Relaxed structures: MgY

In MgY, every Y atom was replaced by Sc or La. Each began in the structure of MgY, and the atoms and the lattice relaxed within its symmetry.

MgLa (Pm-3m), held on the lattice of MgY, relaxed in LDA (VASP):
{"group": "Pm-3m", "cell": {"a": 3.708}, "sites": [["La", "1a", 0, 0, 0], ["Mg", "1b", 0.5, 0.5, 0.5]]}

MgLa (Pm-3m), held on the lattice of MgY, relaxed in r2SCAN (our DFT code):
{"group": "Pm-3m", "cell": {"a": 3.815}, "sites": [["La", "1a", 0, 0, 0], ["Mg", "1b", 0.5, 0.5, 0.5]]}
